Relaxed structures: Pt2Ge

In Pt2Ge, every Pt atom was replaced by Ni or Ru. Each began in the structure of Pt2Ge, and the atoms and the lattice relaxed within its symmetry.

Pt2Ge (P-62m), relaxed in LDA (Quantum ESPRESSO):
{"group": "P-62m", "cell": {"a": 6.736, "c": 3.409}, "sites": [["Ge", "1a", 0, 0, 0], ["Ge", "2d", "1/3", "2/3", 0.5], ["Pt", "3f", 0, 0.3744, 0], ["Pt", "3g", 0, 0.7124, 0.5]]}

Pt2Ge (P-62m), relaxed in SCAN+rVV10 (VASP):
{"group": "P-62m", "cell": {"a": 6.705, "c": 3.46}, "sites": [["Ge", "1a", 0, 0, 0], ["Ge", "2d", "1/3", "2/3", 0.5], ["Pt", "3f", 0, 0.3715, 0], ["Pt", "3g", 0, 0.7096, 0.5]]}

Ni2Ge (P-62m), relaxed in r2SCAN (our DFT code):
{"group": "P-62m", "cell": {"a": 6.417, "c": 2.963}, "sites": [["Ge", "1a", 0, 0, 0], ["Ge", "2d", "1/3", "2/3", 0.5], ["Ni", "3f", 0, 0.3794, 0], ["Ni", "3g", 0, 0.7173, 0.5]]}

Ni2Ge (P-62m), relaxed in PBEsol (our DFT code):
{"group": "P-62m", "cell": {"a": 6.53, "c": 2.812}, "sites": [["Ge", "1a", 0, 0, 0], ["Ge", "2d", "1/3", "2/3", 0.5], ["Ni", "3f", 0, 0.3729, 0], ["Ni", "3g", 0, 0.7088, 0.5]]}

Ni2Ge (P-62m), relaxed in LDA (Quantum ESPRESSO):
{"group": "P-62m", "cell": {"a": 6.447, "c": 2.802}, "sites": [["Ge", "1a", 0, 0, 0], ["Ge", "2d", "1/3", "2/3", 0.5], ["Ni", "3f", 0, 0.3737, 0], ["Ni", "3g", 0, 0.7097, 0.5]]}

Ni2Ge (P-62m), relaxed in SCAN+rVV10 (VASP):
{"group": "P-62m", "cell": {"a": 6.348, "c": 2.971}, "sites": [["Ge", "1a", 0, 0, 0], ["Ge", "2d", "1/3", "2/3", 0.5], ["Ni", "3f", 0, 0.3812, 0], ["Ni", "3g", 0, 0.7191, 0.5]]}

Ni2Ge (P-62m), relaxed in HISS+SOC (our DFT code):
{"group": "P-62m", "cell": {"a": 6.242, "c": 3.074}, "sites": [["Ge", "1a", 0, 0, 0], ["Ge", "2d", "1/3", "2/3", 0.5], ["Ni", "3f", 0, 0.3888, 0], ["Ni", "3g", 0, 0.728, 0.5]]}

Ru2Ge (P-62m), relaxed in PBEsol (our DFT code):
{"group": "P-62m", "cell": {"a": 6.179, "c": 3.831}, "sites": [["Ge", "1a", 0, 0, 0], ["Ge", "2d", "1/3", "2/3", 0.5], ["Ru", "3f", 0, 0.4071, 0], ["Ru", "3g", 0, 0.747, 0.5]]}

Ru2Ge (P-62m), relaxed in LDA (Quantum ESPRESSO):
{"group": "P-62m", "cell": {"a": 6.138, "c": 3.803}, "sites": [["Ge", "1a", 0, 0, 0], ["Ge", "2d", "1/3", "2/3", 0.5], ["Ru", "3f", 0, 0.4069, 0], ["Ru", "3g", 0, 0.7467, 0.5]]}

Ru2Ge (P-62m), relaxed in SCAN+rVV10 (VASP):
{"group": "P-62m", "cell": {"a": 6.164, "c": 3.825}, "sites": [["Ge", "1a", 0, 0, 0], ["Ge", "2d", "1/3", "2/3", 0.5], ["Ru", "3f", 0, 0.4063, 0], ["Ru", "3g", 0, 0.7469, 0.5]]}

Ru2Ge (P-62m), relaxed in HSE06 (our DFT code):
{"group": "P-62m", "cell": {"a": 6.161, "c": 3.84}, "sites": [["Ge", "1a", 0, 0, 0], ["Ge", "2d", "1/3", "2/3", 0.5], ["Ru", "3f", 0, 0.4075, 0], ["Ru", "3g", 0, 0.7477, 0.5]]}

Ru2Ge (P-62m), relaxed in HISS+SOC (our DFT code):
{"group": "P-62m", "cell": {"a": 6.137, "c": 3.816}, "sites": [["Ge", "1a", 0, 0, 0], ["Ge", "2d", "1/3", "2/3", 0.5], ["Ru", "3f", 0, 0.4081, 0], ["Ru", "3g", 0, 0.7481, 0.5]]}

Ni2Ge (P-62m), held on the lattice of Pt2Ge, relaxed in r2SCAN (our DFT code):
{"group": "P-62m", "cell": {"a": 6.728, "c": 3.552}, "sites": [["Ge", "1a", 0, 0, 0], ["Ge", "2d", "1/3", "2/3", 0.5], ["Ni", "3f", 0, 0.3747, 0], ["Ni", "3g", 0, 0.7301, 0.5]]}

Ni2Ge (P-62m), held on the lattice of Pt2Ge, relaxed in PBEsol (our DFT code):
{"group": "P-62m", "cell": {"a": 6.783, "c": 3.435}, "sites": [["Ge", "1a", 0, 0, 0], ["Ge", "2d", "1/3", "2/3", 0.5], ["Ni", "3f", 0, 0.3742, 0], ["Ni", "3g", 0, 0.7246, 0.5]]}

Ni2Ge (P-62m), held on the lattice of Pt2Ge, relaxed in LDA (Quantum ESPRESSO):
{"group": "P-62m", "cell": {"a": 6.736, "c": 3.41}, "sites": [["Ge", "1a", 0, 0, 0], ["Ge", "2d", "1/3", "2/3", 0.5], ["Ni", "3f", 0, 0.3719, 0], ["Ni", "3g", 0, 0.723, 0.5]]}

Ni2Ge (P-62m), held on the lattice of Pt2Ge, relaxed in SCAN+rVV10 (VASP):
{"group": "P-62m", "cell": {"a": 6.706, "c": 3.46}, "sites": [["Ge", "1a", 0, 0, 0], ["Ge", "2d", "1/3", "2/3", 0.5], ["Ni", "3f", 0, 0.3759, 0], ["Ni", "3g", 0, 0.728, 0.5]]}

Ni2Ge (P-62m), held on the lattice of Pt2Ge, relaxed in HISS+SOC (our DFT code):
{"group": "P-62m", "cell": {"a": 6.638, "c": 3.557}, "sites": [["Ge", "1a", 0, 0, 0], ["Ge", "2d", "1/3", "2/3", 0.5], ["Ni", "3f", 0, 0.3839, 0], ["Ni", "3g", 0, 0.7344, 0.5]]}
